Monoclinic Ca4Bi4O8I3Br from first principles

Ca4Bi4O8I3Br was built from CaBiO2I (Cmcm) by replacing 25% of the I by Br in an ordered pattern.

Method
Structure relaxed by PBEsol in the program VASP. Also run on that structure: the hybrid HSE06 (VASP). Relaxed separately: the machine-learned potential MACE-MPA-0+D3(BJ).

Computing times, on virtual CPUs of a shared Intel Xeon server
Method | k-points | One run
PBEsol (VASP) | 3×3×3 | not given
r2SCAN (GPAW) | 3×3×3 | 47 min on 8 CPUs
TASK (VASP) | 3×3×3 | not given
r2SCAN50 (VASP) | 2×2×2 | not given
HSE06 (VASP) | 2×2×2 | not given
MACE-MPA-0+D3(BJ) | n/a | under 1 s on 1 CPU
One run is the wall time to compute the 20-atom cell from scratch, at fixed geometry with those k-points, plus any analysis of its bands, orbitals and charges, which differs between methods.

Spin-orbit coupling is left out of the properties listed below, though the crystal holds Bi and I. The formation energy's elemental references include the Br2 molecule and the I2 molecule.

Structure
The crystal is monoclinic, Cm (No. 8), with a = 11.374 Å, b = 11.248 Å, c = 7.056 Å, β = 113.7°. Its sites are O 4b (0.2452, 0.3751, 0.002), 4b (0.2451, 0.1250, 0.998), 4b (0.0043, 0.3756, 0.999), 4b (0.0058, 0.1256, 0.002); Ca 2a (0.8343, 0, 0.837), 2a (0.3332, 0, 0.830), 4b (0.4169, 0.2484, 0.168); Br 2a (0.4943, 0, 0.481); I 2a (0.9975, 0, 0.490), 4b (0.2527, 0.2504, 0.510); Bi 2a (0.6646, 0, 0.165), 2a (0.1671, 0, 0.163), 4b (0.0845, 0.2508, 0.837).

Stability
At 0 K, MACE-MPA-0+D3(BJ) finds no imaginary vibration at the zone centre.

Properties
Band gap (eV): PBEsol gives 2.87, HSE06 gives 3.91
Formation energy (eV/atom): PBEsol gives −1.982, MACE-MPA-0+D3(BJ) gives −2.147
Volume per atom (Å³): PBEsol gives 20.67, MACE-MPA-0+D3(BJ) gives 20.97
Bulk modulus (GPa): MACE-MPA-0+D3(BJ) gives 55

In PBEsol the gap is indirect. r2SCAN50 typically makes a semiconductor's gap 2.2 eV too wide. The hybrid r2SCAN50 in the program VASP disagrees on the band gap, giving 6.48 eV.